Trigonal Al6N3As2P from first principles

Al6N3As2P was built from B2NP (P3m1; itself made from BN by substitution) by replacing B by Al, then replacing 66.7% of the P by As in an ordered pattern.

How was it computed?
Structure relaxed by PBEsol in the program GPAW. Relaxed separately: the machine-learned potential PET-OMAD-S.

Computing times, on virtual CPUs of a shared server
Method | k-points | Work | Runs | Total CPU time
PBEsol (GPAW) | 6×6×6 | 4 cells of 12 atoms, relaxed | 22 | 3.2 h
PET-OMAD-S | n/a | 4 cells of 12 atoms, relaxed, some with phonons and elastic constants | 72 | 1.8 min
This crystal was computed as one of a series. A total includes any relaxation, mostly from another method's geometry, and further runs for band edges, spin states, other properties or references, whose cells and meshes can differ.

The formation energy's elemental references include orthorhombic P. The density of states is a broadened average over interpolated bands, and can be 20% or more from the value at the Fermi level itself.

What does the calculation predict?
Property | Method and value
Formation energy (eV/atom) | PBEsol gives −0.564, PET-OMAD-S gives −0.587
Volume per atom (Å³) | PBEsol gives 15.64, PET-OMAD-S gives 15.61
Bulk modulus (GPa) | PET-OMAD-S gives 106
Density of states within 0.4 eV of E_F (states/eV per atom) | PBEsol gives 0.09

It has no band gap in PBEsol. Local-orbital LDA in the program CP2K disagrees on the formation energy, giving −0.743 eV/atom.

What is known of its stability?
At 0 K, PET-OMAD-S finds no imaginary vibration at the zone centre.

Where are the atoms?
data_Al6N3As2P
_symmetry_space_group_name_H-M 'P31m'
_symmetry_Int_Tables_number 157
_cell_length_a 6.07
_cell_length_b 6.07
_cell_length_c 5.884
_cell_angle_alpha 90
_cell_angle_beta 90
_cell_angle_gamma 120
loop_
_atom_site_label
_atom_site_fract_x
_atom_site_fract_y
_atom_site_fract_z
Al1 0 0.3248 0.9463
Al2 0.3333 0.6667 0.5509
Al3 0 0 0.5372
N1 0 0.3301 0.6233
As1 0.3333 0.6667 0.135
P1 0 0 0.1324